Relaxed structures: MnNiGa

In MnNiGa, one Mn atom in 12 was replaced by Cr or Cu. All runs used one cell of 36 atoms, in which the atoms and the lattice relaxed.

Cr substituting for Mn in MnNiGa (P63/mmc), 1 in 12, spin-polarized, relaxed in PBEsol (VASP):
{"group": "P-31m", "cell": {"a": 7.056, "c": 10.128}, "sites": [["Cr", "1a", 0, 0, 0], ["Ga", "6k", 0, 0.3329, 0.3762], ["Ga", "6k", 0, 0.3329, 0.877], ["Mn", "1b", 0, 0, 0.5], ["Mn", "2c", "1/3", "2/3", 0], ["Mn", "2d", "1/3", "2/3", 0.5], ["Mn", "2e", 0, 0, 0.2473], ["Mn", "4h", "1/3", "2/3", 0.2501], ["Ni", "6k", 0, 0.3334, 0.6266], ["Ni", "6k", 0, 0.3339, 0.127]]}

Cu substituting for Mn in MnNiGa (P63/mmc), 1 in 12, spin-polarized, relaxed in PBEsol (VASP):
{"group": "P-31m", "cell": {"a": 7.05, "c": 10.129}, "sites": [["Cu", "1a", 0, 0, 0], ["Ga", "6k", 0, 0.3349, 0.3746], ["Ga", "6k", 0, 0.3355, 0.8753], ["Mn", "1b", 0, 0, 0.5], ["Mn", "2c", "1/3", "2/3", 0], ["Mn", "2d", "1/3", "2/3", 0.5], ["Mn", "2e", 0, 0, 0.2529], ["Mn", "4h", "1/3", "2/3", 0.2491], ["Ni", "6k", 0, 0.3311, 0.1243], ["Ni", "6k", 0, 0.3316, 0.6248]]}
